Crystal record: BaHf2W2S6 (P4/mmm)

The starting structure is that of BaNb4O6 (P4/mmm), with O replaced by S and Nb replaced by equal parts of Hf and W in one ordered arrangement.

Method
VASP relaxed the cell in PBEsol, with PBE PAW potentials (S, Ba_sv, Hf_pv, W_sv), a 450 eV cutoff, Gaussian smearing of 0.1 eV. A copy was also relaxed with the machine-learned potential PET-OMAD-S.

Computing times, on virtual CPUs of a shared server
Method | k-points | One run
PBEsol (VASP) | 6×6×3 | 5.4 min on 1 CPU
rSCAN (VASP) | 6×6×3 | 3.8 min on 4 CPUs
PET-OMAD-S | n/a | under 1 s on 1 CPU
One run is the wall time to compute the 11-atom cell from scratch, at fixed geometry with those k-points, plus any analysis of its bands, orbitals and charges, which differs between methods.

A machine-learned potential finds that this structure, once disturbed, distorts and gains at least 45 meV per atom. The density of states is a broadened average over interpolated bands, and can be 20% or more from the value at the Fermi level itself. The formation energy's elemental references include the S8 molecule.

Structure
The crystal is tetragonal (P4/mmm). Its primitive cell in extended XYZ format, in Å:
11
Lattice="4.8123 0 0 0 4.8123 0 0 0 9.3154" pbc="T T T"
S 2.406 2.406 0
S 2.406 0 2.263
S 0 2.406 2.263
S 2.406 0 7.052
S 0 2.406 7.052
S 0 0 4.658
Ba 0 0 0
Hf 2.406 2.406 2.65
Hf 2.406 2.406 6.665
W 2.406 0 4.658
W 0 2.406 4.658

Properties
Method | Formation energy (eV/atom) | Volume per atom (Å³) | Bulk modulus (GPa) | Density of states within 0.4 eV of E_F (states/eV per atom)
PBEsol | −1.103 | 19.61 | n/a | 0.29
PET-OMAD-S | −1.094 | 19.64 | 100 | n/a

It has no band gap in PBEsol, and the states at the Fermi level are mainly W d.

Stability
At 0 K, PET-OMAD-S finds it unstable, with imaginary vibration at the zone centre (down to 76i cm⁻¹).